Relaxed structures: Mg2ZrGeO6

In Mg2ZrGeO6, every Mg atom was replaced by Sr or Pb. Each began in the structure of Mg2ZrGeO6, and the atoms and the lattice relaxed within its symmetry.

Mg2ZrGeO6 (Pmm2), unstable to distortion according to a learned potential, relaxed in PBE+D3(BJ) (GPAW):
{"group": "Pmm2", "cell": {"a": 3.73, "b": 7.273, "c": 4.741}, "sites": [["Ge", "1d", 0.5, 0.5, 0.3976], ["Mg", "2g", 0, 0.268, 0.7668], ["O", "1a", 0, 0, 0.5826], ["O", "1b", 0, 0.5, 0.5175], ["O", "1c", 0.5, 0, 0.019], ["O", "1d", 0.5, 0.5, 0.0276], ["O", "2h", 0.5, 0.2695, 0.5632], ["Zr", "1c", 0.5, 0, 0.4152]]}

Sr2ZrGeO6 (Pmm2), unstable to distortion according to a learned potential, relaxed in PBE+D3(BJ) (GPAW) (doubtful):
{"group": "Pmm2", "cell": {"a": 4.04, "b": 7.848, "c": 4.042}, "sites": [["Ge", "1d", 0.5, 0.5, 0.4558], ["O", "1a", 0, 0, 0.4684], ["O", "1b", 0, 0.5, 0.4618], ["O", "1c", 0.5, 0, 0.9634], ["O", "1d", 0.5, 0.5, 0.9641], ["O", "2h", 0.5, 0.266, 0.4645], ["Sr", "2g", 0, 0.2669, 0.9577], ["Zr", "1c", 0.5, 0, 0.4617]]}
